Relaxed structures: GeSiN2O

In GeSiN2O, every Ge atom was replaced by Ti, Zr or Hf. Each began in the structure of GeSiN2O, and the atoms and the lattice relaxed within its symmetry.

HfSiN2O (Cm), held on the lattice of GeSiN2O, relaxed in PBE (GPAW):
{"group": "Cm", "cell": {"a": 5.688, "b": 9.199, "c": 5.049, "beta": 90.46}, "sites": [["Hf", "4b", 0.3346, 0.3245, 0.7111], ["N", "4b", 0.1521, 0.1681, 0.8956], ["N", "4b", 0.4455, 0.2316, 0.3589], ["O", "2a", 0.1244, 0, 0.3548], ["O", "2a", 0.1545, 0.5, 0.771], ["Si", "4b", 0.1785, 0.1663, 0.2288]]}
